Relaxed structures: VAl3

In VAl3, one V atom in 9 was replaced by Ag or Cd. All runs used one cell of 36 atoms, in which the atoms and the lattice relaxed.

VAl3 (I4/mmm), relaxed in r2SCAN+D3(BJ)-ATM:
{"group": "I4/mmm", "cell": {"a": 3.729, "c": 8.207}, "sites": [["Al", "2b", 0, 0, 0.5], ["Al", "4d", 0, 0.5, 0.25], ["V", "2a", 0, 0, 0]]}

Ag substituting for V in VAl3 (I4/mmm), 1 in 9, relaxed in r2SCAN:
{"group": "I4/mmm", "cell": {"a": 11.347, "c": 8.199}, "sites": [["Ag", "2a", 0, 0, 0], ["Al", "2b", 0, 0, 0.5], ["Al", "4d", 0, 0.5, 0.25], ["Al", "8h", 0.1707, 0.1707, 0], ["Al", "8j", 0, 0.3345, 0.5], ["Al", "16k", 0.1665, 0.3335, 0.25], ["Al", "16n", 0, 0.1703, 0.2522], ["V", "8h", 0.1641, 0.1641, 0.5], ["V", "8i", 0, 0.3344, 0]]}

Ag substituting for V in VAl3 (I4/mmm), 1 in 9, relaxed in PBEsol:
{"group": "I4/mmm", "cell": {"a": 11.329, "c": 8.204}, "sites": [["Ag", "2a", 0, 0, 0], ["Al", "2b", 0, 0, 0.5], ["Al", "4d", 0, 0.5, 0.25], ["Al", "8h", 0.1705, 0.1705, 0], ["Al", "8j", 0, 0.3344, 0.5], ["Al", "16k", 0.1665, 0.3335, 0.25], ["Al", "16n", 0, 0.1704, 0.2521], ["V", "8h", 0.1639, 0.1639, 0.5], ["V", "8i", 0, 0.3347, 0]]}

Ag substituting for V in VAl3 (I4/mmm), 1 in 9, relaxed in r2SCAN+D3(BJ)-ATM:
{"group": "I4/mmm", "cell": {"a": 11.302, "c": 8.165}, "sites": [["Ag", "2a", 0, 0, 0], ["Al", "2b", 0, 0, 0.5], ["Al", "4d", 0, 0.5, 0.25], ["Al", "8h", 0.1706, 0.1706, 0], ["Al", "8j", 0, 0.3345, 0.5], ["Al", "16k", 0.1665, 0.3335, 0.25], ["Al", "16n", 0, 0.1702, 0.2522], ["V", "8h", 0.1641, 0.1641, 0.5], ["V", "8i", 0, 0.3344, 0]]}

Ag substituting for V in VAl3 (I4/mmm), 1 in 9, relaxed in HSE06:
{"group": "I4/mmm", "cell": {"a": 11.33, "c": 8.204}, "sites": [["Ag", "2a", 0, 0, 0], ["Al", "2b", 0, 0, 0.5], ["Al", "4d", 0, 0.5, 0.25], ["Al", "8h", 0.1717, 0.1717, 0], ["Al", "8j", 0, 0.3349, 0.5], ["Al", "16k", 0.1664, 0.3336, 0.25], ["Al", "16n", 0, 0.1702, 0.253], ["V", "8h", 0.1639, 0.1639, 0.5], ["V", "8i", 0, 0.334, 0]]}

Cd substituting for V in VAl3 (I4/mmm), 1 in 9, relaxed in r2SCAN:
{"group": "I4/mmm", "cell": {"a": 11.387, "c": 8.213}, "sites": [["Al", "2b", 0, 0, 0.5], ["Al", "4d", 0, 0.5, 0.25], ["Al", "8h", 0.1734, 0.1734, 0], ["Al", "8j", 0, 0.3351, 0.5], ["Al", "16k", 0.1664, 0.3336, 0.25], ["Al", "16n", 0, 0.1716, 0.2534], ["Cd", "2a", 0, 0, 0], ["V", "8h", 0.1636, 0.1636, 0.5], ["V", "8i", 0, 0.3339, 0]]}

Cd substituting for V in VAl3 (I4/mmm), 1 in 9, relaxed in PBEsol:
{"group": "I4/mmm", "cell": {"a": 11.372, "c": 8.217}, "sites": [["Al", "2b", 0, 0, 0.5], ["Al", "4d", 0, 0.5, 0.25], ["Al", "8h", 0.1732, 0.1732, 0], ["Al", "8j", 0, 0.335, 0.5], ["Al", "16k", 0.1665, 0.3335, 0.25], ["Al", "16n", 0, 0.1717, 0.2533], ["Cd", "2a", 0, 0, 0], ["V", "8h", 0.1633, 0.1633, 0.5], ["V", "8i", 0, 0.3342, 0]]}

Cd substituting for V in VAl3 (I4/mmm), 1 in 9, relaxed in r2SCAN+D3(BJ)-ATM:
{"group": "I4/mmm", "cell": {"a": 11.342, "c": 8.178}, "sites": [["Al", "2b", 0, 0, 0.5], ["Al", "4d", 0, 0.5, 0.25], ["Al", "8h", 0.1733, 0.1733, 0], ["Al", "8j", 0, 0.335, 0.5], ["Al", "16k", 0.1664, 0.3336, 0.25], ["Al", "16n", 0, 0.1715, 0.2533], ["Cd", "2a", 0, 0, 0], ["V", "8h", 0.1636, 0.1636, 0.5], ["V", "8i", 0, 0.3339, 0]]}

Cd substituting for V in VAl3 (I4/mmm), 1 in 9, relaxed in HSE06:
{"group": "I4/mmm", "cell": {"a": 11.371, "c": 8.219}, "sites": [["Al", "2b", 0, 0, 0.5], ["Al", "4d", 0, 0.5, 0.25], ["Al", "8h", 0.1745, 0.1745, 0], ["Al", "8j", 0, 0.3355, 0.5], ["Al", "16k", 0.1663, 0.3337, 0.25], ["Al", "16n", 0, 0.1715, 0.2542], ["Cd", "2a", 0, 0, 0], ["V", "8h", 0.1634, 0.1634, 0.5], ["V", "8i", 0, 0.3336, 0]]}
